Computed properties of AgMnPO5 (P-1)

This crystal was modelled from LiMnPO5 (P-1) by replacing Li by Ag.

VASP relaxed the cell in r2SCAN, with PBE PAW potentials (O, P, Mn_pv, Ag), a 520 eV cutoff, Gaussian smearing of 0.1 eV. That geometry also served for the hybrid HSE06 (VASP). A copy was also relaxed with PBEsol (VASP) and the machine-learned potential MACE-MPA-0.

Computing times, on virtual CPUs of a shared Intel Xeon server
Method | k-points | One run
r2SCAN (VASP) | 7×7×5 | not given
PBEsol (VASP) | 7×7×5 | not given
HSE06 (VASP) | 4×4×3 | not given
MACE-MPA-0 | n/a | under 1 s on 1 CPU
PBEsol+DMFT (w2dynamics) | 8×8×6 | 25 min on 16 CPUs
One run is the wall time to compute the 16-atom cell from scratch, at fixed geometry with those k-points, plus any analysis of its bands, orbitals and charges, which differs between methods. DMFT's k-points and times are for primitive cells, which can have fewer atoms, and one run covers its bands and all the iterations of its loop.

The relaxed crystal lies within 0.1 Å of the higher symmetry C2/c. In a test of crystals so near a higher symmetry, about one in twenty had stopped over 1 meV per atom short of its minimum. The formation energy's elemental references include antiferromagnetic fcc Mn and orthorhombic P. Bulk AgMnPO5 was computed with one antiparallel order, which can lower its symmetry. At its relaxed geometry under PBEsol, the parallel order ends about 125 meV per magnetic atom higher, and no other order was tried.

data_AgMnPO5
_symmetry_space_group_name_H-M 'P-1'
_symmetry_Int_Tables_number 2
_cell_length_a 5.371
_cell_length_b 5.378
_cell_length_c 6.911
_cell_angle_alpha 105.6
_cell_angle_beta 105.38
_cell_angle_gamma 104.29
loop_
_atom_site_label
_atom_site_fract_x
_atom_site_fract_y
_atom_site_fract_z
Ag1 0.6697 0.3301 0.2518
O1 0.9348 0.0677 0.2507
O2 0.3024 0.885 0.1233
O3 0.1142 0.6976 0.375
O4 0.3901 0.2341 0.5963
O5 0.2346 0.3896 0.0948
P1 0.313 0.6868 0.2491
Mn1 0 0 0
Mn2 0 0 0.5

Band gap (eV): r2SCAN gives 0.16, HSE06 gives 1.10, PBEsol gives 0.17
Formation energy (eV/atom): r2SCAN gives −1.833, PBEsol gives −1.643
Volume per atom (Å³): r2SCAN gives 10.88, PBEsol gives 10.76, MACE-MPA-0 gives 12.11
Bulk modulus (GPa): MACE-MPA-0 gives 43

Dynamical mean-field theory (PBEsol+DMFT in w2dynamics; U = 6.8 eV and J = 0.76 eV on Mn d; a static U of 8 eV on O p and 2 eV on P p) describes the paramagnet at 600 K. Such results depend on U and J, and a gap is typically 0.6 eV off. The paramagnet is an insulator, whose states are 6% Mn d just below the gap and 74% just above. It has a gap of about 1.1 eV and unscreened d moments of up to 2.9 μB.

At 0 K, MACE-MPA-0 finds it unstable, with imaginary vibration at the zone centre (down to 41i cm⁻¹).